Relaxed structures: Fe3Pt

In Fe3Pt, one Pt atom in 8 was replaced by Co, Zn or Ir. All runs used one cell of 32 atoms, in which the atoms and the lattice relaxed.

Fe3Pt (Pm-3m), spin-polarized, relaxed in HSE12s:
{"group": "Pm-3m", "cell": {"a": 3.809}, "sites": [["Fe", "3c", 0, 0.5, 0.5], ["Pt", "1a", 0, 0, 0]]}

Co substituting for Pt in Fe3Pt (Pm-3m), 1 in 8, spin-polarized, relaxed in r2SCAN:
{"group": "Pm-3m", "cell": {"a": 7.459}, "sites": [["Co", "1a", 0, 0, 0], ["Fe", "12i", 0, 0.2456, 0.2456], ["Fe", "12j", 0.2489, 0.2489, 0.5], ["Pt", "1b", 0.5, 0.5, 0.5], ["Pt", "3c", 0, 0.5, 0.5], ["Pt", "3d", 0, 0, 0.5]]}

Co substituting for Pt in Fe3Pt (Pm-3m), 1 in 8, spin-polarized, relaxed in PBEsol:
{"group": "Pm-3m", "cell": {"a": 7.316}, "sites": [["Co", "1a", 0, 0, 0], ["Fe", "12i", 0, 0.2455, 0.2455], ["Fe", "12j", 0.2493, 0.2493, 0.5], ["Pt", "1b", 0.5, 0.5, 0.5], ["Pt", "3c", 0, 0.5, 0.5], ["Pt", "3d", 0, 0, 0.5]]}

Co substituting for Pt in Fe3Pt (Pm-3m), 1 in 8, spin-polarized, relaxed in r2SCAN+rVV10:
{"group": "Pm-3m", "cell": {"a": 7.431}, "sites": [["Co", "1a", 0, 0, 0], ["Fe", "12i", 0, 0.2456, 0.2456], ["Fe", "12j", 0.2489, 0.2489, 0.5], ["Pt", "1b", 0.5, 0.5, 0.5], ["Pt", "3c", 0, 0.5, 0.5], ["Pt", "3d", 0, 0, 0.5]]}

Co substituting for Pt in Fe3Pt (Pm-3m), 1 in 8, spin-polarized, relaxed in HSE06:
{"group": "Pm-3m", "cell": {"a": 7.554}, "sites": [["Co", "1a", 0, 0, 0], ["Fe", "12i", 0, 0.2486, 0.2486], ["Fe", "12j", 0.2469, 0.2469, 0.5], ["Pt", "1b", 0.5, 0.5, 0.5], ["Pt", "3c", 0, 0.5, 0.5], ["Pt", "3d", 0, 0, 0.5]]}

Co substituting for Pt in Fe3Pt (Pm-3m), 1 in 8, spin-polarized, relaxed in HSE12s:
{"group": "Pm-3m", "cell": {"a": 7.658}, "sites": [["Co", "1a", 0, 0, 0], ["Fe", "12i", 0, 0.2465, 0.2465], ["Fe", "12j", 0.2435, 0.2435, 0.5], ["Pt", "1b", 0.5, 0.5, 0.5], ["Pt", "3c", 0, 0.5, 0.5], ["Pt", "3d", 0, 0, 0.5]]}

Zn substituting for Pt in Fe3Pt (Pm-3m), 1 in 8, spin-polarized, relaxed in r2SCAN:
{"group": "Pm-3m", "cell": {"a": 7.465}, "sites": [["Fe", "12i", 0, 0.247, 0.247], ["Fe", "12j", 0.2493, 0.2493, 0.5], ["Pt", "1b", 0.5, 0.5, 0.5], ["Pt", "3c", 0, 0.5, 0.5], ["Pt", "3d", 0, 0, 0.5], ["Zn", "1a", 0, 0, 0]]}

Zn substituting for Pt in Fe3Pt (Pm-3m), 1 in 8, spin-polarized, relaxed in PBEsol:
{"group": "Pm-3m", "cell": {"a": 7.325}, "sites": [["Fe", "12i", 0, 0.2475, 0.2475], ["Fe", "12j", 0.2497, 0.2497, 0.5], ["Pt", "1b", 0.5, 0.5, 0.5], ["Pt", "3c", 0, 0.5, 0.5], ["Pt", "3d", 0, 0, 0.5], ["Zn", "1a", 0, 0, 0]]}

Zn substituting for Pt in Fe3Pt (Pm-3m), 1 in 8, spin-polarized, relaxed in r2SCAN+rVV10:
{"group": "Pm-3m", "cell": {"a": 7.437}, "sites": [["Fe", "12i", 0, 0.2469, 0.2469], ["Fe", "12j", 0.2493, 0.2493, 0.5], ["Pt", "1b", 0.5, 0.5, 0.5], ["Pt", "3c", 0, 0.5, 0.5], ["Pt", "3d", 0, 0, 0.5], ["Zn", "1a", 0, 0, 0]]}

Zn substituting for Pt in Fe3Pt (Pm-3m), 1 in 8, spin-polarized, relaxed in HSE06:
{"group": "Pm-3m", "cell": {"a": 7.602}, "sites": [["Fe", "12i", 0, 0.2498, 0.2498], ["Fe", "12j", 0.2497, 0.2497, 0.5], ["Pt", "1b", 0.5, 0.5, 0.5], ["Pt", "3c", 0, 0.5, 0.5], ["Pt", "3d", 0, 0, 0.5], ["Zn", "1a", 0, 0, 0]]}

Zn substituting for Pt in Fe3Pt (Pm-3m), 1 in 8, spin-polarized, relaxed in HSE12s:
{"group": "Pm-3m", "cell": {"a": 7.694}, "sites": [["Fe", "12i", 0, 0.2512, 0.2512], ["Fe", "12j", 0.249, 0.249, 0.5], ["Pt", "1b", 0.5, 0.5, 0.5], ["Pt", "3c", 0, 0.5, 0.5], ["Pt", "3d", 0, 0, 0.5], ["Zn", "1a", 0, 0, 0]]}

Ir substituting for Pt in Fe3Pt (Pm-3m), 1 in 8, spin-polarized, relaxed in r2SCAN:
{"group": "Pm-3m", "cell": {"a": 7.486}, "sites": [["Fe", "12i", 0, 0.2497, 0.2497], ["Fe", "12j", 0.2499, 0.2499, 0.5], ["Ir", "1a", 0, 0, 0], ["Pt", "1b", 0.5, 0.5, 0.5], ["Pt", "3c", 0, 0.5, 0.5], ["Pt", "3d", 0, 0, 0.5]]}

Ir substituting for Pt in Fe3Pt (Pm-3m), 1 in 8, spin-polarized, relaxed in PBEsol:
{"group": "Pm-3m", "cell": {"a": 7.326}, "sites": [["Fe", "12i", 0, 0.2484, 0.2484], ["Fe", "12j", 0.2495, 0.2495, 0.5], ["Ir", "1a", 0, 0, 0], ["Pt", "1b", 0.5, 0.5, 0.5], ["Pt", "3c", 0, 0.5, 0.5], ["Pt", "3d", 0, 0, 0.5]]}

Ir substituting for Pt in Fe3Pt (Pm-3m), 1 in 8, spin-polarized, relaxed in r2SCAN+rVV10:
{"group": "Pm-3m", "cell": {"a": 7.459}, "sites": [["Fe", "12i", 0, 0.2497, 0.2497], ["Fe", "12j", 0.2499, 0.2499, 0.5], ["Ir", "1a", 0, 0, 0], ["Pt", "1b", 0.5, 0.5, 0.5], ["Pt", "3c", 0, 0.5, 0.5], ["Pt", "3d", 0, 0, 0.5]]}

Ir substituting for Pt in Fe3Pt (Pm-3m), 1 in 8, spin-polarized, relaxed in HSE06:
{"group": "Pm-3m", "cell": {"a": 7.58}, "sites": [["Fe", "12i", 0, 0.2521, 0.2521], ["Fe", "12j", 0.2456, 0.2456, 0.5], ["Ir", "1a", 0, 0, 0], ["Pt", "1b", 0.5, 0.5, 0.5], ["Pt", "3c", 0, 0.5, 0.5], ["Pt", "3d", 0, 0, 0.5]]}

Ir substituting for Pt in Fe3Pt (Pm-3m), 1 in 8, spin-polarized, relaxed in HSE12s:
{"group": "Pm-3m", "cell": {"a": 7.685}, "sites": [["Fe", "12i", 0, 0.2497, 0.2497], ["Fe", "12j", 0.245, 0.245, 0.5], ["Ir", "1a", 0, 0, 0], ["Pt", "1b", 0.5, 0.5, 0.5], ["Pt", "3c", 0, 0.5, 0.5], ["Pt", "3d", 0, 0, 0.5]]}
